Relaxed structures: Sc3InN

In Sc3InN, every In atom was replaced by Al, Mo or Lu. Each began in the structure of Sc3InN, and the atoms and the lattice relaxed within its symmetry.

Sc3LuN (Pm-3m), held on the lattice of Sc3InN, relaxed in PBEsol (VASP):
{"group": "Pm-3m", "cell": {"a": 4.42}, "sites": [["Lu", "1a", 0, 0, 0], ["N", "1b", 0.5, 0.5, 0.5], ["Sc", "3c", 0, 0.5, 0.5]]}
